Relaxed structures: NiCuAl

In NiCuAl, every Ni atom was replaced by Ag or Pt. Each began in the structure of NiCuAl, and the atoms and the lattice relaxed within its symmetry.

PtCuAl (Imm2), relaxed in PBE (VASP):
{"group": "Imm2", "cell": {"a": 2.816, "b": 3.575, "c": 8.266}, "sites": [["Al", "2a", 0, 0, 0.0004], ["Cu", "2a", 0, 0, 0.3385], ["Pt", "2a", 0, 0, 0.6612]]}

AgCuAl (Imm2), held on the lattice of NiCuAl, relaxed in PBE (VASP):
{"group": "Imm2", "cell": {"a": 2.748, "b": 3.302, "c": 8.066}, "sites": [["Ag", "2a", 0, 0, 0.6664], ["Al", "2a", 0, 0, 0.9907], ["Cu", "2a", 0, 0, 0.343]]}
